Relaxed structures: MgSn2O3

Sheets with different numbers of (001) layers were taken from layered MgSn2O3, stacked as in the bulk. Indices refer to the conventional cell of the ordered crystal (Pmm2). Each sheet stands free in vacuum, and its atoms and in-plane lattice relaxed.

MgSn2O3 (Pmm2), relaxed in HSE06+D3 (VASP):
{"group": "Pmm2", "cell": {"a": 3.795, "b": 11.377, "c": 4.836}, "sites": [["Mg", "2g", 0, 0.1678, 0.1328], ["O", "1a", 0, 0, 0.0225], ["O", "1d", 0.5, 0.5, 0.0162], ["O", "2g", 0, 0.3373, 0.0157], ["O", "2h", 0.5, 0.1685, 0.0181], ["Sn", "1b", 0, 0.5, 0.2555], ["Sn", "1c", 0.5, 0, 0.7995], ["Sn", "2h", 0.5, 0.3349, 0.7865]]}

MgSn2O3 (Pmm2), relaxed in rVV10 (our DFT code):
{"group": "Pmm2", "cell": {"a": 3.875, "b": 11.715, "c": 4.861}, "sites": [["Mg", "2g", 0, 0.1664, 0.1246], ["O", "1a", 0, 0, 0.0233], ["O", "1d", 0.5, 0.5, 0.0199], ["O", "2g", 0, 0.3349, 0.0231], ["O", "2h", 0.5, 0.1675, 0.0171], ["Sn", "1b", 0, 0.5, 0.2618], ["Sn", "1c", 0.5, 0, 0.7914], ["Sn", "2h", 0.5, 0.3353, 0.787]]}

MgSn2O3 (Pmm2), relaxed in r2SCAN+D3(BJ) (our DFT code):
{"group": "Pmm2", "cell": {"a": 3.793, "b": 11.387, "c": 4.761}, "sites": [["Mg", "2g", 0, 0.1679, 0.1409], ["O", "1a", 0, 0, 0.0268], ["O", "1d", 0.5, 0.5, 0.0096], ["O", "2g", 0, 0.3367, 0.013], ["O", "2h", 0.5, 0.1684, 0.0208], ["Sn", "1b", 0, 0.5, 0.2529], ["Sn", "1c", 0.5, 0, 0.7994], ["Sn", "2h", 0.5, 0.3332, 0.7808]]}

A sheet of MgSn2O3 (Pmm2), 1 layer, relaxed in HSE06+D3 (VASP):
12
Lattice="3.8728 0 0 0 11.3521 0 0 0 15.3081" pbc="T T F"
Sn 1.936 0 6.488
Sn 1.936 3.908 6.544
Sn 1.936 7.444 6.544
O 0 0 7.608
O 1.936 1.945 7.589
O 1.936 9.407 7.589
O 0 3.879 7.663
O 0 7.473 7.663
O 1.936 5.676 7.84
Mg 0 1.925 7.997
Mg 0 9.427 7.997
Sn 0 5.676 8.904

A sheet of MgSn2O3 (Pmm2), 1 layer, relaxed in rVV10 (our DFT code):
12
Lattice="3.8961 0 0 0 11.7151 0 0 0 15.3081" pbc="T T F"
Sn 1.948 0 6.434
Sn 1.948 4.031 6.543
Sn 1.948 7.684 6.543
O 1.948 1.99 7.537
O 1.948 9.725 7.537
O 0 0 7.614
O 0 3.965 7.722
O 0 7.75 7.722
O 1.948 5.858 7.84
Mg 0 1.966 7.99
Mg 0 9.749 7.99
Sn 0 5.858 8.955

A sheet of MgSn2O3 (Pmm2), 1 layer, relaxed in r2SCAN+D3(BJ) (our DFT code):
12
Lattice="3.88 0 0 0 11.3291 0 0 0 15.3081" pbc="T T F"
Sn 1.94 0 6.5
Sn 1.94 3.894 6.535
Sn 1.94 7.436 6.535
O 0 0 7.615
O 1.94 1.942 7.607
O 0 3.874 7.646
O 0 7.455 7.646
O 1.94 9.387 7.607
O 1.94 5.665 7.827
Mg 0 1.925 8.01
Mg 0 9.404 8.01
Sn 0 5.665 8.887

A sheet of MgSn2O3 (Pmm2), 2 layers, relaxed in HSE06+D3 (VASP):
24
Lattice="3.8501 0 0 0 11.3846 0 0 0 20.1698" pbc="T T F"
Sn 1.925 0 6.419
Sn 1.925 3.9 6.501
Sn 1.925 7.485 6.501
O 0 0 7.546
O 1.925 1.954 7.51
O 1.925 9.431 7.51
O 0 3.885 7.642
O 0 7.5 7.642
O 1.925 5.692 7.798
Mg 0 1.915 7.99
Mg 0 9.469 7.99
Sn 0 5.692 8.826
Sn 1.925 3.855 11.393
Sn 1.925 7.529 11.393
Sn 1.925 0 11.5
O 0 3.862 12.524
O 0 7.522 12.524
O 0 0 12.582
O 1.925 1.917 12.597
O 1.925 5.692 12.569
O 1.925 9.467 12.597
Mg 0 1.932 12.977
Mg 0 9.453 12.977
Sn 0 5.692 13.687

A sheet of MgSn2O3 (Pmm2), 2 layers, relaxed in rVV10 (our DFT code):
24
Lattice="3.8983 0 0 0 11.7214 0 0 0 20.1698" pbc="T T F"
Sn 1.949 0 6.44
Sn 1.949 3.989 6.492
Sn 1.949 7.732 6.492
O 1.949 1.995 7.539
O 1.949 9.726 7.539
O 0 0 7.612
O 0 3.96 7.667
O 1.949 5.861 7.749
O 0 7.761 7.667
Mg 0 1.961 8.022
Mg 0 9.761 8.022
Sn 0 5.861 8.842
Sn 1.949 0 11.398
Sn 1.949 3.975 11.391
Sn 1.949 7.747 11.391
O 0 0 12.539
O 1.949 1.96 12.52
O 1.949 9.761 12.52
O 0 3.945 12.57
O 1.949 5.861 12.59
O 0 7.777 12.57
Mg 0 1.963 12.942
Mg 0 9.758 12.942
Sn 0 5.861 13.74

A sheet of MgSn2O3 (Pmm2), 2 layers, relaxed in r2SCAN+D3(BJ) (our DFT code):
24
Lattice="3.8534 0 0 0 11.374 0 0 0 20.1698" pbc="T T F"
Sn 1.927 0 6.491
Sn 1.927 3.879 6.537
Sn 1.927 7.495 6.537
O 0 0 7.618
O 1.927 1.952 7.581
O 1.927 9.422 7.581
O 0 3.879 7.672
O 0 7.494 7.672
O 1.927 5.687 7.816
Mg 0 1.916 8.067
Mg 0 9.458 8.067
Sn 0 5.687 8.843
Sn 1.927 3.839 11.33
Sn 1.927 7.535 11.33
Sn 1.927 0 11.466
O 0 0 12.549
O 0 3.856 12.454
O 1.927 5.687 12.494
O 0 7.518 12.454
O 1.927 1.918 12.567
O 1.927 9.456 12.567
Mg 0 1.933 12.946
Mg 0 9.44 12.946
Sn 0 5.687 13.611
